Computed properties of In2Ga4AlAuSb8 (Cm)

In2Ga4AlAuSb8 was built from InGa2AlAs4 (Pm; itself made from GaAs by substitution) by replacing As by Sb, then replacing 50% of the Al by Au in an ordered pattern.

How was it computed?
VASP relaxed the cell in PBE, with PBE PAW potentials (Al, Ga_d, In_d, Sb, Au), a 450 eV cutoff, Gaussian smearing of 0.1 eV. A copy was also relaxed with the machine-learned potential PET-MAD-S 1.6.

Computing times, on virtual CPUs of a shared server
Method | k-points | One run
PBE (VASP) | 4×4×4 | 3.9 min on 12 CPUs
PET-MAD-S 1.6 | n/a | under 1 s on 1 CPU
One run is the wall time to compute the 16-atom cell from scratch, at fixed geometry with those k-points, plus any analysis of its bands, orbitals and charges, which differs between methods.

The density of states is a broadened average over interpolated bands, and can be 20% or more from the value at the Fermi level itself.

Where are the atoms?
data_In2Ga4AlAuSb8
_symmetry_space_group_name_H-M 'Cm'
_symmetry_Int_Tables_number 8
_cell_length_a 15.389
_cell_length_b 8.958
_cell_length_c 8.975
_cell_angle_alpha 90
_cell_angle_beta 125.15
_cell_angle_gamma 90
loop_
_atom_site_label
_atom_site_fract_x
_atom_site_fract_y
_atom_site_fract_z
Au1 0.9993 0 0.5072
Al1 0.5012 0 0.5021
Ga1 0 0 0.9986
Ga2 0.4998 0 0.9989
Ga3 0.2496 0.2477 0.0018
Sb1 0.3816 0.2496 0.3701
Sb2 0.1239 0 0.8739
Sb3 0.6265 0 0.8767
Sb4 0.1111 0 0.3632
Sb5 0.6172 0 0.3655
Sb6 0.3781 0.2499 0.886
In1 0.2513 0.2478 0.4989

What is known of its stability?
At 0 K, PET-MAD-S 1.6 finds no imaginary vibration at the zone centre.

What does the calculation predict?
Method | Formation energy (eV/atom) | Volume per atom (Å³) | Bulk modulus (GPa) | Density of states within 0.4 eV of E_F (states/eV per atom)
PBE | −0.097 | 31.61 | n/a | 0.24
PET-MAD-S 1.6 | −0.161 | 30.48 | 50 | n/a

It has no band gap in PBE.